Relaxed structures: KLiTa2O6

Hydrostatic pressure was applied to KLiTa2O6. The atoms and the lattice relaxed at each pressure.

KLiTa2O6 (R32), at 1.5 GPa, relaxed in PBEsol (Quantum ESPRESSO):
{"group": "R32", "cell": {"a": 5.466, "c": 13.716}, "sites": [["K", "3b", 0, 0, 0.5], ["Li", "3a", 0, 0, 0], ["O", "9d", 0, 0.5873, 0], ["O", "9e", 0, 0.4647, 0.5], ["Ta", "6c", 0, 0, 0.2512]]}

KLiTa2O6 (R32), at 1.5 GPa, relaxed in PBE (CP2K):
{"group": "R32", "cell": {"a": 5.52, "c": 13.744}, "sites": [["K", "3b", 0, 0, 0.5], ["Li", "3a", 0, 0, 0], ["O", "9d", 0, 0.5714, 0], ["O", "9e", 0, 0.4711, 0.5], ["Ta", "6c", 0, 0, 0.2507]]}

KLiTa2O6 (R32), at 3 GPa, relaxed in PBEsol (Quantum ESPRESSO):
{"group": "R32", "cell": {"a": 5.444, "c": 13.685}, "sites": [["K", "3b", 0, 0, 0.5], ["Li", "3a", 0, 0, 0], ["O", "9d", 0, 0.5918, 0], ["O", "9e", 0, 0.4632, 0.5], ["Ta", "6c", 0, 0, 0.2514]]}

KLiTa2O6 (R32), at 3 GPa, relaxed in PBE (CP2K):
{"group": "R32", "cell": {"a": 5.498, "c": 13.712}, "sites": [["K", "3b", 0, 0, 0.5], ["Li", "3a", 0, 0, 0], ["O", "9d", 0, 0.576, 0], ["O", "9e", 0, 0.4694, 0.5], ["Ta", "6c", 0, 0, 0.2508]]}

KLiTa2O6 (R32), at 4.5 GPa, relaxed in PBEsol (Quantum ESPRESSO):
{"group": "R32", "cell": {"a": 5.423, "c": 13.655}, "sites": [["K", "3b", 0, 0, 0.5], ["Li", "3a", 0, 0, 0], ["O", "9d", 0, 0.5959, 0], ["O", "9e", 0, 0.462, 0.5], ["Ta", "6c", 0, 0, 0.2516]]}

KLiTa2O6 (R32), at 4.5 GPa, relaxed in PBE (CP2K):
{"group": "R32", "cell": {"a": 5.472, "c": 13.682}, "sites": [["K", "3b", 0, 0, 0.5], ["Li", "3a", 0, 0, 0], ["O", "9d", 0, 0.5822, 0], ["O", "9e", 0, 0.4672, 0.5], ["Ta", "6c", 0, 0, 0.251]]}
